Relaxed structures: CsAuCuI3

In CsAuCuI3, every I atom was replaced by Cl or Br. Each began in the structure of CsAuCuI3, and the atoms and the lattice relaxed within its symmetry.

CsAuCuBr3 (Ama2), held on the lattice of CsAuCuI3, relaxed in PBE:
{"group": "Ama2", "cell": {"a": 6.186, "b": 14.321, "c": 10.648}, "sites": [["Au", "4a", 0, 0, 0.2187], ["Br", "4b", 0.25, 0.1091, 0.9468], ["Br", "4b", 0.25, 0.3671, 0.7424], ["Br", "4b", 0.25, 0.4105, 0.1909], ["Cs", "4b", 0.25, 0.149, 0.5504], ["Cu", "4a", 0, 0, 0.8508]]}
